Tetragonal Ir5Co3 from first principles

Ir5Co3 was modelled from Ir5Rh3 (P4/mmm) by replacing Rh by Co.

How was it computed?
Structure relaxed by r2SCAN in our DFT code. Relaxed separately: the hybrid HSE06 (our DFT code) and PBEsol (our DFT code).

Computing times, on virtual CPUs of a shared Intel Xeon server
Method | k-points | One run
r2SCAN (our DFT code) | 13×13×2 | 81 s on 2 CPUs
PBEsol (our DFT code) | 13×13×2 | 97 s on 1 CPU
r2SCAN+rVV10 (our DFT code) | 13×13×2 | 86 s on 1 CPU
HSE06 (our DFT code) | 11×11×2 | 68 s on 8 CPUs
HISS (our DFT code) | 11×11×2 | 73 s on 8 CPUs
One run is the wall time to compute the 8-atom cell from scratch, at fixed geometry with those k-points, plus any analysis of its bands, orbitals and charges, which differs between methods.

r2SCAN tends to overstate a metal's moments. HSE06 tends to make a metal's bands too wide and its moments too large, so a GGA is often nearer to measurement. The density of states is a broadened average over interpolated bands, and can be 20% or more from the value at the Fermi level itself. Bulk Ir5Co3 was computed with parallel spins. At its relaxed geometry under PBEsol, the lower of two antiparallel starts ends within 15 meV per magnetic atom, so the true order is left open. That test may not hold for r2SCAN, which finds much larger moments.

Where are the atoms?
data_Ir5Co3
_symmetry_space_group_name_H-M 'P4/mmm'
_symmetry_Int_Tables_number 123
_cell_length_a 2.681
_cell_length_b 2.681
_cell_length_c 14.538
_cell_angle_alpha 90
_cell_angle_beta 90
_cell_angle_gamma 90
loop_
_atom_site_label
_atom_site_fract_x
_atom_site_fract_y
_atom_site_fract_z
Co1 0 0 0
Co2 0.5 0.5 0.3779
Ir1 0 0 0.5
Ir2 0 0 0.2553
Ir3 0.5 0.5 0.1233

What is known of its stability?
At 0 K, r2SCAN finds no imaginary vibration at the zone centre. In r2SCAN it is unstable against its elements.

What does the calculation predict?
Property | r2SCAN | HSE06 | PBEsol
Formation energy (eV/atom) | 0.064 | −0.050 | 0.037
Spin moment per atom (μB) | 0.81 | 0.80 | 0.40
Volume per atom (Å³) | 13.06 | 13.59 | 12.67
Bulk modulus (GPa) | n/a | n/a | 326
Density of states at E_F (states/eV per atom) | 1.09 | 0.53 | 1.18

It has no band gap in r2SCAN, and the states at the Fermi level are mainly Ir d and Co d. It has none in HSE06 either. Local-orbital PBEsol in the program CP2K has no result, as it didn't converge within the allowed steps.